Relaxed structures: MgCO3

One point defect at a time was put into MgCO3: O vacancy; Mg vacancy. The perfect cell has 40 atoms. Its lattice was held, and the atoms relaxed.

MgCO3 (R-3c), relaxed in PW91 (SIESTA):
{"group": "R-3c", "cell": {"a": 4.701, "c": 15.125}, "sites": [["C", "6a", 0, 0, 0.25], ["Mg", "6b", 0, 0, 0], ["O", "18e", 0, 0.2777, 0.75]]}

A neutral O vacancy in MgCO3 (R-3c), 40-atom cell, relaxed in r2SCAN (VASP):
39
Lattice="0 -5.351 -4.9637 -4.6341 2.6755 -4.9637 4.6341 2.6755 -4.9637" pbc="T T T"
O 0.644 -1.113 -11.164
O -1.289 0.001 -11.165
C 0.002 0.003 -11.167
O 0.647 1.122 -11.17
Mg 2.288 1.37 -9.899
O 1.672 -2.457 -8.675
O -2.959 -2.448 -8.687
C -2.318 -1.332 -8.686
O -1.026 -1.328 -8.669
C 2.319 -1.342 -8.687
O 3.609 -1.339 -8.698
O -2.959 -0.216 -8.695
O 1.672 -0.221 -8.687
O -0.644 1.563 -8.719
C -0.004 2.682 -8.687
O 1.285 2.678 -8.654
O -0.647 3.796 -8.687
Mg -0.014 0.042 -7.474
Mg -2.321 -4.001 -7.439
Mg -4.625 0.006 -7.449
Mg -2.318 3.977 -7.417
O 0.619 -3.747 -6.205
O -1.317 -2.622 -6.204
C -0.026 -2.631 -6.205
O 0.612 -1.508 -6.205
O 2.959 0.223 -6.209
C -2.233 1.192 -6.205
O -3.542 1.274 -6.226
O 1.022 1.338 -6.203
C 2.314 1.338 -6.206
O -1.649 2.367 -6.184
O 2.96 2.454 -6.208
Mg 2.308 -1.329 -4.97
Mg -4.602 2.658 -4.992
Mg -0.009 2.671 -4.961
O -0.654 -1.113 -3.74
C -0.004 0.003 -3.723
O 1.283 0.001 -3.723
O -0.651 1.117 -3.714

A neutral O vacancy in MgCO3 (R-3c), 40-atom cell, relaxed in PBEsol (Quantum ESPRESSO):
39
Lattice="0 -5.3699 -4.9778 -4.6504 2.6849 -4.9778 4.6504 2.6849 -4.9778" pbc="T T T"
O 0.644 -1.116 -11.195
O -1.29 -0.001 -11.196
C 0.002 0.001 -11.198
O 0.647 1.121 -11.204
Mg 2.302 1.391 -9.938
O -2.969 -2.454 -8.714
O 1.678 -2.458 -8.697
C -2.326 -1.338 -8.712
O -1.034 -1.335 -8.695
C 2.323 -1.339 -8.711
O 3.615 -1.339 -8.725
O -2.967 -0.22 -8.72
O 1.677 -0.219 -8.711
O -0.646 1.574 -8.745
C -0.004 2.692 -8.711
O 1.285 2.689 -8.677
O -0.649 3.808 -8.711
Mg -2.329 -4.015 -7.46
Mg -0.03 0.044 -7.484
Mg -2.327 3.995 -7.44
O 0.62 -3.758 -6.222
O -1.317 -2.632 -6.224
C -0.026 -2.64 -6.222
O 0.613 -1.518 -6.22
O 2.97 0.226 -6.227
C -2.239 1.193 -6.222
O -3.544 1.267 -6.246
O 1.031 1.343 -6.218
C 2.324 1.342 -6.224
O -1.65 2.36 -6.199
O 2.971 2.459 -6.227
Mg 2.316 -1.333 -4.985
Mg -4.622 2.67 -5.005
Mg -0.004 2.68 -4.97
O -0.652 -1.114 -3.75
C -0.004 0.003 -3.732
O 1.285 0.002 -3.73
O -0.651 1.117 -3.724
Mg 0.006 -2.684 -2.497

A neutral O vacancy in MgCO3 (R-3c), 40-atom cell, relaxed in PW91 (SIESTA):
39
Lattice="0 -5.4288 -5.0416 -4.7014 2.7144 -5.0416 4.7014 2.7144 -5.0416" pbc="T T T"
O 0.652 -1.128 -11.34
O -1.305 -0.001 -11.338
C 0.002 0.002 -11.342
O 0.654 1.136 -11.348
Mg -0.003 -2.715 -10.076
Mg 2.328 1.409 -10.068
O -0.654 1.59 -8.856
O -3.003 -2.482 -8.825
O 1.696 -2.486 -8.809
C -2.353 -1.352 -8.823
C 2.349 -1.355 -8.823
O 3.656 -1.354 -8.837
O -1.046 -1.348 -8.805
O -3.002 -0.221 -8.831
O 1.695 -0.221 -8.823
C -0.004 2.722 -8.823
O 1.3 2.719 -8.789
O -0.656 3.851 -8.823
Mg -2.354 -4.06 -7.555
Mg -0.033 0.045 -7.578
Mg -2.35 4.036 -7.532
O 0.627 -3.8 -6.302
O -1.333 -2.66 -6.305
C -0.026 -2.669 -6.302
O 0.619 -1.533 -6.299
O 3.001 0.228 -6.306
C -2.256 1.194 -6.302
O -3.581 1.279 -6.329
O 1.04 1.359 -6.298
C 2.348 1.357 -6.304
O -1.668 2.383 -6.275
O 3.004 2.487 -6.308
Mg -4.671 2.696 -5.072
Mg 2.342 -1.348 -5.049
O -0.661 -1.125 -3.799
C -0.004 0.005 -3.781
O 1.3 0.002 -3.779
O -0.659 1.132 -3.773
Mg 0.002 -2.712 -2.529

A neutral Mg vacancy in MgCO3 (R-3c), 40-atom cell, spin-polarized, relaxed in r2SCAN (VASP):
{"group": "R-3", "cell": {"a": 9.268, "c": 14.891}, "sites": [["C", "6c", 0, 0, 0.2502], ["C", "18f", 0.001, 0.5005, 0.2487], ["Mg", "3b", 0, 0, 0.5], ["Mg", "9d", 0, 0.5, 0.5], ["Mg", "9e", 0, 0.5, 0], ["O", "18f", 0.0001, 0.6387, 0.2513], ["O", "18f", 0.0002, 0.861, 0.7494], ["O", "18f", 0.0269, 0.1901, 0.5849], ["O", "18f", 0.0289, 0.8268, 0.0913]]}

A neutral Mg vacancy in MgCO3 (R-3c), 40-atom cell, spin-polarized, relaxed in PBEsol (Quantum ESPRESSO):
{"group": "R-3", "cell": {"a": 9.301, "c": 14.933}, "sites": [["C", "6c", 0, 0, 0.2504], ["C", "18f", 0.0013, 0.5003, 0.2485], ["Mg", "3b", 0, 0, 0.5], ["Mg", "9d", 0, 0.5, 0.5], ["Mg", "9e", 0, 0.5, 0], ["O", "18f", 0.0004, 0.8615, 0.7493], ["O", "18f", 0.0005, 0.6384, 0.2513], ["O", "18f", 0.0271, 0.1902, 0.585], ["O", "18f", 0.0297, 0.8272, 0.0917]]}

A neutral Mg vacancy in MgCO3 (R-3c), 40-atom cell, spin-polarized, relaxed in PW91 (SIESTA):
{"group": "R-3", "cell": {"a": 9.403, "c": 15.125}, "sites": [["C", "6c", 0, 0, 0.2506], ["C", "18f", 0.0011, 0.5003, 0.2484], ["Mg", "3b", 0, 0, 0.5], ["Mg", "9d", 0, 0.5, 0.5], ["Mg", "9e", 0, 0.5, 0], ["O", "18f", 0.0006, 0.8615, 0.7491], ["O", "18f", 0.0008, 0.6387, 0.2509], ["O", "18f", 0.0268, 0.1903, 0.5849], ["O", "18f", 0.0295, 0.8278, 0.0912]]}
